Ta4Re3Ir (Pmmm)

Ta4Re3Ir was derived from Ta4Mo3Ir (Pmmm) by replacing Mo by Re.

We optimised the atoms and lattice with plane-wave r2SCAN in our DFT code, keeping the symmetry. For comparison we relaxed it with the hybrid HSE06 (our DFT code) and PBEsol (our DFT code).

Computing times, on virtual CPUs of a shared AMD EPYC server
Method | k-points | One run
r2SCAN (our DFT code) | 11×8×4 | 63 s on 1 CPU
r2SCAN (VASP) | 11×8×4 | not given
PBEsol (our DFT code) | 11×8×4 | 42 s on 1 CPU
TPSS (VASP) | 11×8×4 | not given
HSE06 (our DFT code) | 9×7×3 | 45 s on 4 CPUs
One run is the wall time to compute the 8-atom cell from scratch, at fixed geometry with those k-points, plus any analysis of its bands, orbitals and charges, which differs between methods.

A machine-learned potential finds that this structure, once disturbed, distorts and gains at least 9 meV per atom. HSE06 tends to make a metal's bands too wide and its moments too large, so a GGA is often nearer to measurement. The density of states is a broadened average over interpolated bands, and can be 20% or more from the value at the Fermi level itself.

Property | Method and value
Formation energy (eV/atom) | r2SCAN gives −0.467, HSE06 gives −0.564, PBEsol gives −0.375
Volume per atom (Å³) | r2SCAN gives 16.16, HSE06 gives 16.08, PBEsol gives 15.93
Bulk modulus (GPa) | r2SCAN gives 296, HSE06 gives 304, PBEsol gives 299
Density of states within 0.4 eV of E_F (states/eV per atom) | r2SCAN gives 0.57, HSE06 gives 0.46, PBEsol gives 0.62
Shear modulus (GPa) | r2SCAN gives 133, HSE06 gives 150, PBEsol gives 126
Debye temperature from elasticity (K) | r2SCAN gives 349, HSE06 gives 369, PBEsol gives 339

It has no band gap in r2SCAN. It has none in HSE06 either.

At 0 K, PBEsol finds no imaginary vibration at the zone centre, though the machine-learned potential PET-OMAD-S finds it unstable, with imaginary vibration in a supercell of 64 atoms (down to 51i cm⁻¹).

The crystal is orthorhombic (Pmmm). Its primitive cell in fractional coordinates:
a, b, c = 3.237, 4.475, 8.927 Å; α, β, γ = 90°, 90°, 90°
Re 0.5 0.5 0
Re 0.5 0 0.2539
Re 0.5 0 0.7461
Ta 0 0 0
Ta 0 0 0.5
Ta 0 0.5 0.2464
Ta 0 0.5 0.7536
Ir 0.5 0.5 0.5